Relaxed structures: CuSe

In CuSe at 2.5 GPa, every Se atom was replaced by O, S or Te. Each began in the structure of CuSe, and the atoms and the lattice relaxed at 2.5 GPa within its symmetry.

CuO (P63/mmc), at 2.5 GPa, relaxed in PBEsol (VASP):
{"group": "P6_3/mmc", "cell": {"a": 3.172, "c": 16.128}, "sites": [["Cu", "2d", "1/3", "2/3", 0.75], ["Cu", "4f", "1/3", "2/3", 0.0938], ["O", "2c", "1/3", "2/3", 0.25], ["O", "4e", 0, 0, 0.0887]]}

CuS (P63/mmc), at 2.5 GPa, relaxed in PBEsol (VASP):
{"group": "P6_3/mmc", "cell": {"a": 3.715, "c": 16.032}, "sites": [["Cu", "2d", "1/3", "2/3", 0.75], ["Cu", "4f", "1/3", "2/3", 0.1072], ["S", "2c", "1/3", "2/3", 0.25], ["S", "4e", 0, 0, 0.0651]]}

CuTe (P63/mmc), at 2.5 GPa, relaxed in PBEsol (VASP):
{"group": "P6_3/mmc", "cell": {"a": 4.207, "c": 18.314}, "sites": [["Cu", "2d", "1/3", "2/3", 0.75], ["Cu", "4f", "1/3", "2/3", 0.1095], ["Te", "2c", "1/3", "2/3", 0.25], ["Te", "4e", 0, 0, 0.0752]]}
